Relaxed structures: Cu2NiSn

In Cu2NiSn, every Cu atom was replaced by Co, Ag or Au. Each began in the structure of Cu2NiSn, and the atoms and the lattice relaxed within its symmetry.

Cu2NiSn (F-43m), unstable to distortion according to a learned potential, relaxed in LDA (VASP):
{"group": "F-43m", "cell": {"a": 5.912}, "sites": [["Cu", "4b", 0, 0, 0.5], ["Cu", "4d", 0.25, 0.25, 0.75], ["Ni", "4c", 0.25, 0.25, 0.25], ["Sn", "4a", 0, 0, 0]]}

Co2NiSn (F-43m), spin-polarized, unstable to distortion according to a learned potential, relaxed in LDA (VASP):
{"group": "F-43m", "cell": {"a": 5.792}, "sites": [["Co", "4b", 0, 0, 0.5], ["Co", "4d", 0.25, 0.25, 0.75], ["Ni", "4c", 0.25, 0.25, 0.25], ["Sn", "4a", 0, 0, 0]]}

Co2NiSn (F-43m), spin-polarized, unstable to distortion according to a learned potential, relaxed in r2SCAN (VASP) (doubtful):
{"group": "F-43m", "cell": {"a": 5.93}, "sites": [["Co", "4b", 0, 0, 0.5], ["Co", "4d", 0.25, 0.25, 0.75], ["Ni", "4c", 0.25, 0.25, 0.25], ["Sn", "4a", 0, 0, 0]]}

Ag2NiSn (F-43m), unstable to distortion according to a learned potential, relaxed in LDA (VASP):
{"group": "F-43m", "cell": {"a": 6.302}, "sites": [["Ag", "4b", 0, 0, 0.5], ["Ag", "4d", 0.25, 0.25, 0.75], ["Ni", "4c", 0.25, 0.25, 0.25], ["Sn", "4a", 0, 0, 0]]}

Ag2NiSn (F-43m), unstable to distortion according to a learned potential, relaxed in r2SCAN (VASP):
{"group": "F-43m", "cell": {"a": 6.421}, "sites": [["Ag", "4b", 0, 0, 0.5], ["Ag", "4d", 0.25, 0.25, 0.75], ["Ni", "4c", 0.25, 0.25, 0.25], ["Sn", "4a", 0, 0, 0]]}

Au2NiSn (F-43m), unstable to distortion according to a learned potential, relaxed in PBEsol (GPAW):
{"group": "F-43m", "cell": {"a": 6.429}, "sites": [["Au", "4b", 0, 0, 0.5], ["Au", "4d", 0.25, 0.25, 0.75], ["Ni", "4c", 0.25, 0.25, 0.25], ["Sn", "4a", 0, 0, 0]]}

Au2NiSn (F-43m), unstable to distortion according to a learned potential, relaxed in LDA (VASP):
{"group": "F-43m", "cell": {"a": 6.366}, "sites": [["Au", "4b", 0, 0, 0.5], ["Au", "4d", 0.25, 0.25, 0.75], ["Ni", "4c", 0.25, 0.25, 0.25], ["Sn", "4a", 0, 0, 0]]}

Au2NiSn (F-43m), unstable to distortion according to a learned potential, relaxed in r2SCAN (VASP):
{"group": "F-43m", "cell": {"a": 6.456}, "sites": [["Au", "4b", 0, 0, 0.5], ["Au", "4d", 0.25, 0.25, 0.75], ["Ni", "4c", 0.25, 0.25, 0.25], ["Sn", "4a", 0, 0, 0]]}

Ag2NiSn (F-43m), held on the lattice of Cu2NiSn, spin-polarized, relaxed in PBEsol (GPAW):
{"group": "F-43m", "cell": {"a": 5.968}, "sites": [["Ag", "4b", 0, 0, 0.5], ["Ag", "4d", 0.25, 0.25, 0.75], ["Ni", "4c", 0.25, 0.25, 0.25], ["Sn", "4a", 0, 0, 0]]}

Ag2NiSn (F-43m), held on the lattice of Cu2NiSn, spin-polarized, relaxed in LDA (VASP):
{"group": "F-43m", "cell": {"a": 5.912}, "sites": [["Ag", "4b", 0, 0, 0.5], ["Ag", "4d", 0.25, 0.25, 0.75], ["Ni", "4c", 0.25, 0.25, 0.25], ["Sn", "4a", 0, 0, 0]]}

Ag2NiSn (F-43m), held on the lattice of Cu2NiSn, spin-polarized, relaxed in r2SCAN (VASP):
{"group": "F-43m", "cell": {"a": 5.992}, "sites": [["Ag", "4b", 0, 0, 0.5], ["Ag", "4d", 0.25, 0.25, 0.75], ["Ni", "4c", 0.25, 0.25, 0.25], ["Sn", "4a", 0, 0, 0]]}
